Relaxed structures: SnPtS2Se2

One point defect at a time was put into SnPtS2Se2: Sn-on-S antisite (site 1 of 2); Se-on-Sn antisite; Sn interstitial. The perfect cell has 24 atoms. Its lattice was held, and the atoms relaxed.

A neutral Sn-on-S antisite (site 1 of 2) in SnPtS2Se2 (P3m1), 24-atom cell, spin-polarized, relaxed in PBE+D3(BJ) (VASP):
{"group": "P3m1", "cell": {"a": 7.405, "c": 11.1}, "sites": [["Pt", "1a", 0, 0, 0.3638], ["Pt", "3d", 0.0046, 0.5023, 0.3719], ["S", "1b", "1/3", "2/3", 0.0135], ["S", "3d", 0.3437, 0.1718, 0.0226], ["S", "3d", 0.5039, 0.0078, 0.7482], ["Se", "1b", "1/3", "2/3", 0.4942], ["Se", "1c", "2/3", "1/3", 0.2541], ["Se", "3d", 0.1684, 0.3369, 0.2505], ["Se", "3d", 0.3291, 0.1645, 0.4891], ["Sn", "1a", 0, 0, 0.6849], ["Sn", "1c", "2/3", "1/3", 0.8821], ["Sn", "3d", 0.1656, 0.3312, 0.8868]]}

A neutral Se-on-Sn antisite in SnPtS2Se2 (P3m1), 24-atom cell, relaxed in PBE+D3(BJ) (VASP):
{"group": "P3m1", "cell": {"a": 7.405, "c": 11.1}, "sites": [["Pt", "1b", "1/3", "2/3", 0.3741], ["Pt", "3d", 0.3331, 0.1666, 0.3738], ["S", "1b", "1/3", "2/3", 0.7444], ["S", "1c", "2/3", "1/3", 0.0076], ["S", "3d", 0.1649, 0.3299, 0.0073], ["S", "3d", 0.3308, 0.1654, 0.7443], ["Se", "1a", 0, 0, 0.2557], ["Se", "1a", 0, 0, 0.8748], ["Se", "1c", "2/3", "1/3", 0.494], ["Se", "3d", 0.0008, 0.5004, 0.2553], ["Se", "3d", 0.1666, 0.3331, 0.4932], ["Sn", "3d", 0.0001, 0.5, 0.8759]]}

A neutral Sn interstitial in SnPtS2Se2 (P3m1), 24-atom cell, relaxed in PBE+D3(BJ) (VASP):
{"group": "P3m1", "cell": {"a": 7.405, "c": 11.1}, "sites": [["Pt", "1a", 0, 0, 0.538], ["Pt", "3d", 0.5002, 0.0005, 0.37], ["S", "1a", 0, 0, 0.7449], ["S", "1b", "1/3", "2/3", 0.0027], ["S", "3d", 0.0014, 0.5007, 0.7368], ["S", "3d", 0.3352, 0.1676, 0.0032], ["Se", "1b", "1/3", "2/3", 0.4902], ["Se", "1c", "2/3", "1/3", 0.2513], ["Se", "3d", 0.1864, 0.3728, 0.2332], ["Se", "3d", 0.3809, 0.1904, 0.5076], ["Sn", "1a", 0, 0, 0.3105], ["Sn", "1c", "2/3", "1/3", 0.8673], ["Sn", "3d", 0.1696, 0.3392, 0.8725]]}
